Relaxed structures: MgAg3

Biaxial strain was applied to MgAg3 in the (001) plane. Positive strain is tensile. The atoms and the rest of the lattice relaxed, so that the only stress is the imposed one.

MgAg3 (Pm-3m), +0.5% biaxial strain in the (001) plane, relaxed in PBEsol (VASP):
{"group": "P4/mmm", "cell": {"a": 4.1, "c": 4.056}, "sites": [["Ag", "1c", 0.5, 0.5, 0], ["Ag", "2e", 0, 0.5, 0.5], ["Mg", "1a", 0, 0, 0]]}

MgAg3 (Pm-3m), +1% biaxial strain in the (001) plane, relaxed in PBEsol (VASP):
{"group": "P4/mmm", "cell": {"a": 4.12, "c": 4.03}, "sites": [["Ag", "1c", 0.5, 0.5, 0], ["Ag", "2e", 0, 0.5, 0.5], ["Mg", "1a", 0, 0, 0]]}

MgAg3 (Pm-3m), +1.5% biaxial strain in the (001) plane, relaxed in PBEsol (VASP):
{"group": "P4/mmm", "cell": {"a": 4.14, "c": 4.001}, "sites": [["Ag", "1c", 0.5, 0.5, 0], ["Ag", "2e", 0, 0.5, 0.5], ["Mg", "1a", 0, 0, 0]]}

MgAg3 (Pm-3m), +1.5% biaxial strain in the (001) plane, other dimensions held, relaxed in PBEsol (VASP):
{"group": "P4/mmm", "cell": {"a": 4.14, "c": 4.079}, "sites": [["Ag", "1c", 0.5, 0.5, 0], ["Ag", "2e", 0, 0.5, 0.5], ["Mg", "1a", 0, 0, 0]]}
